Relaxed structures: GeC7

In GeC7, every Ge atom was replaced by Si or Sn. Each began in the structure of GeC7, and the atoms and the lattice relaxed within its symmetry.

GeC7 (P-43m), relaxed in PBE (VASP):
{"group": "P-43m", "cell": {"a": 3.865}, "sites": [["C", "3c", 0, 0.5, 0.5], ["C", "4e", 0.2713, 0.2713, 0.7287], ["Ge", "1a", 0, 0, 0]]}

GeC7 (P-43m), relaxed in PBE+D3(BJ) (ABINIT):
{"group": "P-43m", "cell": {"a": 3.847}, "sites": [["C", "3c", 0, 0.5, 0.5], ["C", "4e", 0.2715, 0.2715, 0.7285], ["Ge", "1a", 0, 0, 0]]}

GeC7 (P-43m), relaxed in LAK (VASP):
{"group": "P-43m", "cell": {"a": 3.886}, "sites": [["C", "3c", 0, 0.5, 0.5], ["C", "4e", 0.2713, 0.2713, 0.7287], ["Ge", "1a", 0, 0, 0]]}

SiC7 (P-43m), relaxed in PBE (VASP):
{"group": "P-43m", "cell": {"a": 3.811}, "sites": [["C", "3c", 0, 0.5, 0.5], ["C", "4e", 0.2672, 0.2672, 0.7328], ["Si", "1a", 0, 0, 0]]}

SiC7 (P-43m), relaxed in PBE+D3(BJ) (ABINIT):
{"group": "P-43m", "cell": {"a": 3.793}, "sites": [["C", "3c", 0, 0.5, 0.5], ["C", "4e", 0.2673, 0.2673, 0.7327], ["Si", "1a", 0, 0, 0]]}

SiC7 (P-43m), relaxed in LAK (VASP):
{"group": "P-43m", "cell": {"a": 3.815}, "sites": [["C", "3c", 0, 0.5, 0.5], ["C", "4e", 0.266, 0.266, 0.734], ["Si", "1a", 0, 0, 0]]}

SnC7 (P-43m), relaxed in PBE+D3(BJ) (ABINIT):
{"group": "P-43m", "cell": {"a": 4.006}, "sites": [["C", "3c", 0, 0.5, 0.5], ["C", "4e", 0.2806, 0.2806, 0.7194], ["Sn", "1a", 0, 0, 0]]}

SnC7 (P-43m), relaxed in LAK (VASP):
{"group": "P-43m", "cell": {"a": 4.047}, "sites": [["C", "3c", 0, 0.5, 0.5], ["C", "4e", 0.2794, 0.2794, 0.7206], ["Sn", "1a", 0, 0, 0]]}

SnC7 (P-43m), held on the lattice of GeC7, relaxed in PBE (VASP):
{"group": "P-43m", "cell": {"a": 3.866}, "sites": [["C", "3c", 0, 0.5, 0.5], ["C", "4e", 0.2826, 0.2826, 0.7174], ["Sn", "1a", 0, 0, 0]]}

SnC7 (P-43m), held on the lattice of GeC7, relaxed in PBE+D3(BJ) (ABINIT):
{"group": "P-43m", "cell": {"a": 3.847}, "sites": [["C", "3c", 0, 0.5, 0.5], ["C", "4e", 0.2832, 0.2832, 0.7168], ["Sn", "1a", 0, 0, 0]]}

SnC7 (P-43m), held on the lattice of GeC7, relaxed in LAK (VASP):
{"group": "P-43m", "cell": {"a": 3.886}, "sites": [["C", "3c", 0, 0.5, 0.5], ["C", "4e", 0.2821, 0.2821, 0.7179], ["Sn", "1a", 0, 0, 0]]}
